Relaxed structures: Pb3Ti2SnO9

In Pb3Ti2SnO9 at 3 GPa, every Ti atom was replaced by Zr or Hf. Each began in the structure of Pb3Ti2SnO9, and the atoms and the lattice relaxed at 3 GPa within its symmetry.

Pb3Zr2SnO9 (P4/mmm), at 3 GPa, relaxed in r2SCAN (VASP):
{"group": "P4/mmm", "cell": {"a": 4.121, "c": 12.287}, "sites": [["O", "1c", 0.5, 0.5, 0], ["O", "2e", 0, 0.5, 0.5], ["O", "2h", 0.5, 0.5, 0.337], ["O", "4i", 0, 0.5, 0.1674], ["Pb", "1a", 0, 0, 0], ["Pb", "2g", 0, 0, 0.3374], ["Sn", "1d", 0.5, 0.5, 0.5], ["Zr", "2h", 0.5, 0.5, 0.168]]}

Pb3Zr2SnO9 (P4/mmm), at 3 GPa, relaxed in PBEsol (VASP):
{"group": "P4/mmm", "cell": {"a": 4.108, "c": 12.234}, "sites": [["O", "1c", 0.5, 0.5, 0], ["O", "2e", 0, 0.5, 0.5], ["O", "2h", 0.5, 0.5, 0.3364], ["O", "4i", 0, 0.5, 0.1671], ["Pb", "1a", 0, 0, 0], ["Pb", "2g", 0, 0, 0.337], ["Sn", "1d", 0.5, 0.5, 0.5], ["Zr", "2h", 0.5, 0.5, 0.1679]]}

Pb3Hf2SnO9 (P4/mmm), at 3 GPa, relaxed in r2SCAN (VASP):
{"group": "P4/mmm", "cell": {"a": 4.092, "c": 12.211}, "sites": [["Hf", "2h", 0.5, 0.5, 0.1673], ["O", "1c", 0.5, 0.5, 0], ["O", "2e", 0, 0.5, 0.5], ["O", "2h", 0.5, 0.5, 0.3351], ["O", "4i", 0, 0.5, 0.1669], ["Pb", "1a", 0, 0, 0], ["Pb", "2g", 0, 0, 0.3356], ["Sn", "1d", 0.5, 0.5, 0.5]]}

Pb3Hf2SnO9 (P4/mmm), at 3 GPa, relaxed in PBEsol (VASP):
{"group": "P4/mmm", "cell": {"a": 4.083, "c": 12.172}, "sites": [["Hf", "2h", 0.5, 0.5, 0.1672], ["O", "1c", 0.5, 0.5, 0], ["O", "2e", 0, 0.5, 0.5], ["O", "2h", 0.5, 0.5, 0.3349], ["O", "4i", 0, 0.5, 0.1667], ["Pb", "1a", 0, 0, 0], ["Pb", "2g", 0, 0, 0.3355], ["Sn", "1d", 0.5, 0.5, 0.5]]}
